Relaxed structures: Fe5Co6Ga

One point defect at a time was put into Fe5Co6Ga: Fe vacancy (site 1 of 3); Fe-on-Co antisite (next to 6 Co, 6 Fe and 2 Ga). The perfect cell has 24 atoms. Its lattice was held, and the atoms relaxed.

Fe5Co6Ga (Immm), spin-polarized, relaxed in r2SCAN:
{"group": "Immm", "cell": {"a": 4.016, "b": 5.686, "c": 12.066}, "sites": [["Co", "4h", 0, 0.257, 0.5], ["Co", "8l", 0, 0.2463, 0.1694], ["Fe", "2a", 0, 0, 0], ["Fe", "4i", 0, 0, 0.3347], ["Fe", "4j", 0, 0.5, 0.333], ["Ga", "2d", 0, 0.5, 0]]}

A neutral Fe vacancy (site 1 of 3) in Fe5Co6Ga (Immm), 24-atom cell, spin-polarized, relaxed in r2SCAN:
{"group": "C2/m", "cell": {"a": 6.961, "b": 12.066, "c": 6.961, "beta": 109.53}, "sites": [["Co", "4i", 0.1281, 0.5, 0.8696], ["Co", "4i", 0.1301, 0, 0.3713], ["Co", "8j", 0.1222, 0.1699, 0.8768], ["Co", "8j", 0.1233, 0.3307, 0.3775], ["Fe", "2d", 0, 0.5, 0.5], ["Fe", "4g", 0, 0.3351, 0], ["Fe", "4h", 0, 0.1642, 0.5], ["Fe", "8j", 0.2488, 0.1668, 0.2468], ["Ga", "4i", 0.248, 0, 0.7522]]}

A neutral Fe vacancy (site 1 of 3) in Fe5Co6Ga (Immm), 24-atom cell, spin-polarized, relaxed in PBEsol:
{"group": "C2/m", "cell": {"a": 6.882, "b": 11.918, "c": 6.882, "beta": 109.51}, "sites": [["Co", "4i", 0.1283, 0.5, 0.8711], ["Co", "4i", 0.1294, 0, 0.37], ["Co", "8j", 0.1216, 0.1694, 0.8767], ["Co", "8j", 0.1237, 0.3304, 0.3779], ["Fe", "2d", 0, 0.5, 0.5], ["Fe", "4g", 0, 0.3347, 0], ["Fe", "4h", 0, 0.164, 0.5], ["Fe", "8j", 0.2491, 0.1665, 0.2462], ["Ga", "4i", 0.2483, 0, 0.7508]]}

A neutral Fe-on-Co antisite (next to 6 Co, 6 Fe and 2 Ga) in Fe5Co6Ga (Immm), 24-atom cell, spin-polarized, relaxed in r2SCAN:
24
Lattice="-2.0081 -2.8429 6.0328 2.0081 2.8429 6.0328 -4.0162 5.6858 0" pbc="T T T"
Co 0.002 1.398 2.044
Fe -2.009 2.845 1.992
Co -4.022 4.286 2.048
Co -2.002 1.44 3.986
Fe -4.015 2.84 4.021
Fe -0.001 2.843 4.02
Co -2.01 4.241 3.987
Fe -4.015 5.685 4.037
Ga -2.011 0 6.033
Fe -4.016 1.468 6.033
Co 0 1.459 6.033
Fe -6.02 2.843 6.033
Fe -2.012 2.843 6.033
Co -4.016 4.237 6.033
Co 0 4.225 6.033
Ga -2.006 5.686 6.033
Fe -4.015 2.84 8.045
Fe -0.001 2.843 8.046
Fe -4.015 5.685 8.029
Co -2.002 1.44 8.08
Co -2.01 4.241 8.079
Co 0.002 1.398 10.021
Co -4.022 4.286 10.017
Fe -2.009 2.845 10.074

A neutral Fe-on-Co antisite (next to 6 Co, 6 Fe and 2 Ga) in Fe5Co6Ga (Immm), 24-atom cell, spin-polarized, relaxed in PBEsol:
24
Lattice="-1.9855 -2.8102 5.9591 1.9855 2.8102 5.9591 -3.9709 5.6203 0" pbc="T T T"
Co 0.002 1.386 2.013
Fe -1.985 2.814 1.979
Co -3.976 4.232 2.018
Co -1.98 1.42 3.943
Co -1.988 4.198 3.943
Fe 0 0 3.975
Fe -3.97 2.806 3.978
Fe -0.001 2.811 3.973
Ga -1.987 -0.001 5.959
Fe -3.97 1.442 5.959
Co -0.001 1.434 5.959
Fe -5.952 2.808 5.959
Fe -1.989 2.81 5.959
Co -3.971 4.194 5.959
Co 0 4.183 5.959
Ga -1.984 5.62 5.959
Fe 0 0 7.943
Fe -3.97 2.806 7.94
Fe -0.001 2.811 7.945
Co -1.98 1.42 7.975
Co -1.988 4.198 7.975
Co 0.002 1.386 9.905
Fe -1.985 2.814 9.94
Co -3.976 4.232 9.9
